Computed properties of Mn2CoNiSi2 (P-6m2)

Mn2CoNiSi2 was derived from MnCoGe (P63/mmc) by replacing Ge by Si, then making a 1 + 1 superlattice of Co and Ni (0001) planes (on the ordered crystal's own axes).

Method
PBEsol: plane-wave DFT (VASP), gave the structure
PET-OMat-S: machine-learned potential, relaxed for itself
r2SCAN: meta-GGA DFT (GPAW), at the PBEsol geometry
LDA: all-electron DFT (FLEUR), at the PBEsol geometry

Computing times, on virtual CPUs of a shared server
Method | k-points | One run
PBEsol (VASP) | 12×12×8 | not given
LDA (FLEUR) | 12×12×8 | 12 min on 4 CPUs
r2SCAN (GPAW) | 12×12×8 | not given
PET-OMat-S | n/a | under 1 s on 1 CPU
One run is the wall time to compute the 6-atom cell from scratch, at fixed geometry with those k-points, plus any analysis of its bands, orbitals and charges, which differs between methods.

The density of states is a broadened average over interpolated bands, and can be 20% or more from the value at the Fermi level itself. The formation energy's elemental references include antiferromagnetic fcc Mn. Bulk Mn2CoNiSi2 (1 + 1 superlattice) was computed with parallel spins. At its relaxed geometry under PBEsol, one antiparallel start ends about 105 meV per magnetic atom higher, and no other order was tried.

Structure
The crystal is hexagonal (P-6m2). Its primitive cell in POSCAR format:
Mn2CoNiSi2
1.0
3.9084 0 0
-1.9542 3.3847 0
0 0 4.9672
Mn Ni Co Si
2 1 1 2
Direct
0 0 0.002
0 0 0.498
0.6667 0.3333 0.75
0.3333 0.6667 0.25
0.3333 0.6667 0.75
0.6667 0.3333 0.25

Stability
At 0 K, PET-OMat-S finds no imaginary vibration in a supercell of 48 atoms.

Properties
Formation energy (eV/atom): PBEsol gives −0.486, PET-OMat-S gives −0.440
Spin moment per atom (μB): PBEsol gives 0.74, r2SCAN gives 1.03, LDA gives 0.67
Volume per atom (Å³): PBEsol gives 10.95, PET-OMat-S gives 11.38
Bulk modulus (GPa): PET-OMat-S gives 184
Density of states within 0.4 eV of E_F (states/eV per atom): PBEsol gives 0.76, r2SCAN gives 0.61, LDA gives 0.84

It has no band gap in PBEsol, and the states at the Fermi level are mainly Mn d and Co d.